Crystal record: InB6N7 (Fmm2)

This crystal was derived from AlB6N7 (Fmm2; itself made from BN by substitution) by replacing Al by In.

How was it computed?
Structure relaxed by r2SCAN+D3(BJ) in the program VASP. Relaxed separately: PBE+D3(BJ) (VASP).

Computing times, on virtual CPUs of a shared server
Method | k-points | One run
r2SCAN+D3(BJ) (VASP) | 7×7×7 | 6 min on 2 CPUs
PBE+D3(BJ) (VASP) | 7×7×7 | 3.8 min on 1 CPU
r2SCAN+rVV10 (VASP) | 7×7×7 | 8.9 min on 2 CPUs
One run is the wall time to compute the 14-atom cell from scratch, at fixed geometry with those k-points, plus any analysis of its bands, orbitals and charges, which differs between methods.

A machine-learned potential finds that this structure, once disturbed, distorts and gains at least 143 meV per atom.

What does the calculation predict?
Property | Method and value
Band gap (eV) | r2SCAN+D3(BJ) gives 3.40, PBE+D3(BJ) gives 2.95
Formation energy (eV/atom) | r2SCAN+D3(BJ) gives −0.977, PBE+D3(BJ) gives −0.849
Volume per atom (Å³) | r2SCAN+D3(BJ) gives 9.77, PBE+D3(BJ) gives 9.89
Harmonic-mean electron mass (m_e) | r2SCAN+D3(BJ) gives 0.502, PBE+D3(BJ) gives 0.530

In r2SCAN+D3(BJ) the gap is indirect; the valence edge is mainly N p; the conduction edge is mainly B p. The tight-binding model GFN1-xTB disagrees on the harmonic-mean electron mass, giving 0.803 m_e.

What is known of its stability?
At 0 K, the machine-learned potential PET-OMat-S+D3(BJ) finds it unstable, with imaginary vibration at the zone centre (down to 128i cm⁻¹).

Where are the atoms?
The crystal is orthorhombic (Fmm2). Its primitive cell in fractional coordinates:
a, b, c = 3.937, 3.937, 9.655 Å; α, β, γ = 97.72°, 82.28°, 70.05°
B 0.5642 0.4358 0.4279
B 0.1245 0.8755 0.3091
B 0.7133 0.2867 0.1601
B 0.8734 0.1266 0.8399
B 0.4336 0.5664 0.6909
B 0.9921 0.0079 0.5721
N 0.889 0.111 0.4403
N 0.4611 0.5389 0.2928
N 0.0058 0.9942 0.1871
N 0.7179 0.2821 0
N 0.193 0.807 0.8129
N 0.754 0.246 0.7072
N 0.3293 0.6707 0.5597
In 0.2819 0.7181 0